Relaxed structures: HfN

In HfN, one Hf atom in 27 was replaced by Zr or Ag. All runs used one cell of 54 atoms, in which the atoms and the lattice relaxed.

HfN (Fm-3m), relaxed in HISS:
{"group": "Fm-3m", "cell": {"a": 4.509}, "sites": [["Hf", "4a", 0, 0, 0], ["N", "4b", 0, 0, 0.5]]}

Zr substituting for Hf in HfN (Fm-3m), 1 in 27, relaxed in r2SCAN:
{"group": "Fm-3m", "cell": {"a": 13.583}, "sites": [["Hf", "24e", 0, 0, 0.3341], ["Hf", "32f", 0.1665, 0.1665, 0.3335], ["Hf", "48h", 0, 0.1661, 0.1661], ["N", "4b", 0, 0, 0.5], ["N", "24e", 0, 0, 0.1696], ["N", "32f", 0.1668, 0.1668, 0.1668], ["N", "48i", 0, 0.167, 0.333], ["Zr", "4a", 0, 0, 0]]}

Zr substituting for Hf in HfN (Fm-3m), 1 in 27, relaxed in PBEsol:
{"group": "Fm-3m", "cell": {"a": 13.508}, "sites": [["Hf", "24e", 0, 0, 0.3339], ["Hf", "32f", 0.1665, 0.1665, 0.3335], ["Hf", "48h", 0, 0.1663, 0.1663], ["N", "4b", 0, 0, 0.5], ["N", "24e", 0, 0, 0.1689], ["N", "32f", 0.1668, 0.1668, 0.1668], ["N", "48i", 0, 0.1669, 0.3331], ["Zr", "4a", 0, 0, 0]]}

Zr substituting for Hf in HfN (Fm-3m), 1 in 27, relaxed in HISS:
{"group": "Fm-3m", "cell": {"a": 13.534}, "sites": [["Hf", "24e", 0, 0, 0.334], ["Hf", "32f", 0.1665, 0.1665, 0.3335], ["Hf", "48h", 0, 0.1661, 0.1661], ["N", "4b", 0, 0, 0.5], ["N", "24e", 0, 0, 0.1693], ["N", "32f", 0.1668, 0.1668, 0.1668], ["N", "48i", 0, 0.167, 0.333], ["Zr", "4a", 0, 0, 0]]}

Zr substituting for Hf in HfN (Fm-3m), 1 in 27, relaxed in HSE06:
{"group": "Fm-3m", "cell": {"a": 13.566}, "sites": [["Hf", "24e", 0, 0, 0.3339], ["Hf", "32f", 0.1665, 0.1665, 0.3335], ["Hf", "48h", 0, 0.1662, 0.1662], ["N", "4b", 0, 0, 0.5], ["N", "24e", 0, 0, 0.1691], ["N", "32f", 0.1668, 0.1668, 0.1668], ["N", "48i", 0, 0.1669, 0.3331], ["Zr", "4a", 0, 0, 0]]}

Ag substituting for Hf in HfN (Fm-3m), 1 in 27, relaxed in r2SCAN:
{"group": "Fm-3m", "cell": {"a": 13.602}, "sites": [["Ag", "4a", 0, 0, 0], ["Hf", "24e", 0, 0, 0.338], ["Hf", "32f", 0.167, 0.167, 0.333], ["Hf", "48h", 0, 0.165, 0.165], ["N", "4b", 0, 0, 0.5], ["N", "24e", 0, 0, 0.1764], ["N", "32f", 0.1667, 0.1667, 0.1667], ["N", "48i", 0, 0.1674, 0.3326]]}

Ag substituting for Hf in HfN (Fm-3m), 1 in 27, relaxed in PBEsol:
{"group": "Fm-3m", "cell": {"a": 13.529}, "sites": [["Ag", "4a", 0, 0, 0], ["Hf", "24e", 0, 0, 0.3375], ["Hf", "32f", 0.167, 0.167, 0.333], ["Hf", "48h", 0, 0.1652, 0.1652], ["N", "4b", 0, 0, 0.5], ["N", "24e", 0, 0, 0.1758], ["N", "32f", 0.1665, 0.1665, 0.1665], ["N", "48i", 0, 0.1671, 0.3329]]}

Ag substituting for Hf in HfN (Fm-3m), 1 in 27, relaxed in HISS:
{"group": "Fm-3m", "cell": {"a": 13.555}, "sites": [["Ag", "4a", 0, 0, 0], ["Hf", "24e", 0, 0, 0.3381], ["Hf", "32f", 0.1669, 0.1669, 0.3331], ["Hf", "48h", 0, 0.1649, 0.1649], ["N", "4b", 0, 0, 0.5], ["N", "24e", 0, 0, 0.1763], ["N", "32f", 0.1668, 0.1668, 0.1668], ["N", "48i", 0, 0.1674, 0.3326]]}

Ag substituting for Hf in HfN (Fm-3m), 1 in 27, relaxed in HSE06:
{"group": "Fm-3m", "cell": {"a": 13.589}, "sites": [["Ag", "4a", 0, 0, 0], ["Hf", "24e", 0, 0, 0.3381], ["Hf", "32f", 0.167, 0.167, 0.333], ["Hf", "48h", 0, 0.1649, 0.1649], ["N", "4b", 0, 0, 0.5], ["N", "24e", 0, 0, 0.1762], ["N", "32f", 0.1668, 0.1668, 0.1668], ["N", "48i", 0, 0.1674, 0.3326]]}
